Relaxed structures: SrRuGe3

One point defect at a time was put into SrRuGe3: Ge vacancy; Sr vacancy; Ge interstitial. The perfect cell has 30 atoms. Its lattice was held, and the atoms relaxed.

SrRuGe3 (P63/mmc), relaxed in PBEsol:
{"group": "P6_3/mmc", "cell": {"a": 6.131, "c": 5.826}, "sites": [["Ge", "6h", 0.1923, 0.3846, 0.25], ["Ru", "2a", 0, 0, 0], ["Sr", "2d", "1/3", "2/3", 0.75]]}

A neutral Ge vacancy in SrRuGe3 (P63/mmc), 30-atom cell, relaxed in r2SCAN:
{"group": "C2", "cell": {"a": 13.317, "b": 10.667, "c": 8.531, "beta": 106.24}, "sites": [["Ge", "2b", 0, 0.2769, 0.5], ["Ge", "4c", 0.0658, 0.1583, 0.1302], ["Ge", "4c", 0.0702, 0.4913, 0.6444], ["Ge", "4c", 0.0999, 0.6757, 0.1948], ["Ge", "4c", 0.102, 0.9912, 0.691], ["Ge", "4c", 0.1698, 0.781, 0.8279], ["Ge", "4c", 0.1706, 0.8901, 0.3388], ["Ge", "4c", 0.2396, 0.676, 0.4742], ["Ge", "4c", 0.2446, 0.992, 0.9726], ["Ru", "4c", 0.0775, 0.0846, 0.4085], ["Ru", "4c", 0.0858, 0.6044, 0.9093], ["Ru", "4c", 0.247, 0.0839, 0.2483], ["Sr", "2a", 0, 0.8989, 0], ["Sr", "2b", 0, 0.7544, 0.5], ["Sr", "4c", 0.1539, 0.4066, 0.3165], ["Sr", "4c", 0.1632, 0.2541, 0.8384]]}

A neutral Ge vacancy in SrRuGe3 (P63/mmc), 30-atom cell, relaxed in PBEsol:
{"group": "C2", "cell": {"a": 13.166, "b": 10.619, "c": 8.457, "beta": 105.78}, "sites": [["Ge", "2b", 0, 0.277, 0.5], ["Ge", "4c", 0.0664, 0.1604, 0.1309], ["Ge", "4c", 0.0704, 0.4913, 0.6443], ["Ge", "4c", 0.1003, 0.6756, 0.1948], ["Ge", "4c", 0.102, 0.9911, 0.6906], ["Ge", "4c", 0.1695, 0.7802, 0.8282], ["Ge", "4c", 0.1703, 0.8905, 0.3384], ["Ge", "4c", 0.24, 0.6762, 0.4748], ["Ge", "4c", 0.2448, 0.9915, 0.9729], ["Ru", "4c", 0.0775, 0.0845, 0.4084], ["Ru", "4c", 0.0845, 0.6024, 0.9096], ["Ru", "4c", 0.2474, 0.0838, 0.2481], ["Sr", "2a", 0, 0.9001, 0], ["Sr", "2b", 0, 0.7541, 0.5], ["Sr", "4c", 0.155, 0.4076, 0.3182], ["Sr", "4c", 0.1632, 0.2537, 0.8382]]}

A neutral Sr vacancy in SrRuGe3 (P63/mmc), 30-atom cell, relaxed in r2SCAN:
{"group": "R32", "cell": {"a": 10.667, "c": 17.711}, "sites": [["Ge", "9d", 0, 0.4682, 0], ["Ge", "9e", 0, 0.8603, 0.5], ["Ge", "18f", 0.0001, 0.8596, 0.8422], ["Ge", "18f", 0.0199, 0.4908, 0.6673], ["Ru", "18f", 0.0056, 0.6606, 0.9161], ["Sr", "6c", 0, 0, 0.33], ["Sr", "9e", 0, 0.3337, 0.5]]}

A neutral Sr vacancy in SrRuGe3 (P63/mmc), 30-atom cell, relaxed in PBEsol:
{"group": "R32", "cell": {"a": 10.619, "c": 17.477}, "sites": [["Ge", "9d", 0, 0.4663, 0], ["Ge", "9e", 0, 0.8594, 0.5], ["Ge", "18f", 0.0001, 0.8592, 0.8446], ["Ge", "18f", 0.0186, 0.491, 0.6686], ["Ru", "18f", 0.0067, 0.6833, 0.2493], ["Sr", "6c", 0, 0, 0.3292], ["Sr", "9e", 0, 0.3345, 0.5]]}

A neutral Ge interstitial in SrRuGe3 (P63/mmc), 30-atom cell, relaxed in r2SCAN:
{"group": "C2", "cell": {"a": 13.317, "b": 10.667, "c": 8.531, "beta": 106.24}, "sites": [["Ge", "2b", 0, 0.8802, 0.5], ["Ge", "4c", 0.0672, 0.7756, 0.9383], ["Ge", "4c", 0.0695, 0.9794, 0.1404], ["Ge", "4c", 0.0747, 0.6753, 0.6485], ["Ge", "4c", 0.0876, 0.4692, 0.1989], ["Ge", "4c", 0.0949, 0.1756, 0.6875], ["Ge", "4c", 0.1617, 0.2643, 0.3426], ["Ge", "4c", 0.1729, 0.3787, 0.8274], ["Ge", "4c", 0.2328, 0.4763, 0.4877], ["Ge", "4c", 0.238, 0.1764, 0.9766], ["Ru", "4c", 0.0847, 0.0693, 0.4193], ["Ru", "4c", 0.0883, 0.548, 0.9254], ["Ru", "4c", 0.2478, 0.0812, 0.2467], ["Sr", "2a", 0, 0.2396, 0], ["Sr", "2b", 0, 0.4145, 0.5], ["Sr", "4c", 0.1628, 0.7347, 0.3323], ["Sr", "4c", 0.1916, 0.9289, 0.8073]]}

A neutral Ge interstitial in SrRuGe3 (P63/mmc), 30-atom cell, relaxed in PBEsol:
{"group": "C2", "cell": {"a": 13.166, "b": 10.619, "c": 8.457, "beta": 105.78}, "sites": [["Ge", "2b", 0, 0.8787, 0.5], ["Ge", "4c", 0.0691, 0.7765, 0.9389], ["Ge", "4c", 0.0695, 0.9797, 0.1411], ["Ge", "4c", 0.0743, 0.6734, 0.6499], ["Ge", "4c", 0.086, 0.4702, 0.2007], ["Ge", "4c", 0.0932, 0.1752, 0.6871], ["Ge", "4c", 0.1603, 0.264, 0.3441], ["Ge", "4c", 0.1746, 0.3797, 0.8266], ["Ge", "4c", 0.2315, 0.4764, 0.4897], ["Ge", "4c", 0.2366, 0.1756, 0.9751], ["Ru", "4c", 0.086, 0.0671, 0.4216], ["Ru", "4c", 0.0902, 0.5486, 0.9292], ["Ru", "4c", 0.2471, 0.0836, 0.2455], ["Sr", "2a", 0, 0.2406, 0], ["Sr", "2b", 0, 0.4137, 0.5], ["Sr", "4c", 0.1626, 0.7344, 0.3327], ["Sr", "4c", 0.1926, 0.929, 0.8047]]}
